Relaxed structures: TiNb2MoCo8

Biaxial strain was applied to TiNb2MoCo8 in the (100) plane. Positive strain is tensile. Indices refer to the conventional cell of the ordered crystal (P-4m2). On the cubic axes of the simpler crystal in which Ti and Mo aren't told apart, (100) is of the type {110}. The atoms and the rest of the lattice relaxed, so that the only stress is the imposed one.

TiNb2MoCo8 (P-4m2), -2% biaxial strain in the (100) plane, spin-polarized, relaxed in PBE (VASP):
{"group": "Pmm2", "cell": {"a": 4.628, "b": 4.797, "c": 6.544}, "sites": [["Co", "2e", 0.2509, 0, 0.373], ["Co", "2f", 0.25, 0.5, 0.8746], ["Co", "2g", 0, 0.2512, 0.6252], ["Co", "2h", 0.5, 0.2498, 0.1243], ["Mo", "1d", 0.5, 0.5, 0.5043], ["Nb", "1b", 0, 0.5, 0.2558], ["Nb", "1c", 0.5, 0, 0.7423], ["Ti", "1a", 0, 0, 0.0034]]}

TiNb2MoCo8 (P-4m2), -1% biaxial strain in the (100) plane, spin-polarized, relaxed in PBE (VASP):
{"group": "Pmm2", "cell": {"a": 4.675, "b": 4.759, "c": 6.611}, "sites": [["Co", "2e", 0.251, 0, 0.3734], ["Co", "2f", 0.2498, 0.5, 0.875], ["Co", "2g", 0, 0.2512, 0.6255], ["Co", "2h", 0.5, 0.2498, 0.1244], ["Mo", "1d", 0.5, 0.5, 0.5024], ["Nb", "1b", 0, 0.5, 0.2571], ["Nb", "1c", 0.5, 0, 0.742], ["Ti", "1a", 0, 0, 0.0018]]}

TiNb2MoCo8 (P-4m2), +1% biaxial strain in the (100) plane, spin-polarized, relaxed in PBE (VASP):
{"group": "Pmm2", "cell": {"a": 4.687, "b": 4.77, "c": 6.744}, "sites": [["Co", "2e", 0.251, 0, 0.3731], ["Co", "2f", 0.2495, 0.5, 0.8753], ["Co", "2g", 0, 0.2513, 0.6257], ["Co", "2h", 0.5, 0.2496, 0.1242], ["Mo", "1d", 0.5, 0.5, 0.5023], ["Nb", "1b", 0, 0.5, 0.2595], ["Nb", "1c", 0.5, 0, 0.7395], ["Ti", "1a", 0, 0, 0.0019]]}

TiNb2MoCo8 (P-4m2), +2% biaxial strain in the (100) plane, spin-polarized, relaxed in PBE (VASP):
{"group": "Pmm2", "cell": {"a": 4.65, "b": 4.817, "c": 6.811}, "sites": [["Co", "2e", 0.2507, 0, 0.3725], ["Co", "2f", 0.2494, 0.5, 0.8752], ["Co", "2g", 0, 0.2516, 0.6254], ["Co", "2h", 0.5, 0.2497, 0.1239], ["Mo", "1d", 0.5, 0.5, 0.504], ["Nb", "1b", 0, 0.5, 0.2605], ["Nb", "1c", 0.5, 0, 0.7374], ["Ti", "1a", 0, 0, 0.0039]]}

TiNb2MoCo8 (P-4m2), +2% biaxial strain in the (100) plane, other dimensions held, spin-polarized, relaxed in PBE (VASP):
{"group": "Pmm2", "cell": {"a": 4.722, "b": 4.817, "c": 6.811}, "sites": [["Co", "2e", 0.2506, 0, 0.3726], ["Co", "2f", 0.2495, 0.5, 0.8756], ["Co", "2g", 0, 0.2513, 0.6262], ["Co", "2h", 0.5, 0.2497, 0.124], ["Mo", "1d", 0.5, 0.5, 0.5024], ["Nb", "1b", 0, 0.5, 0.2623], ["Nb", "1c", 0.5, 0, 0.7363], ["Ti", "1a", 0, 0, 0.0022]]}
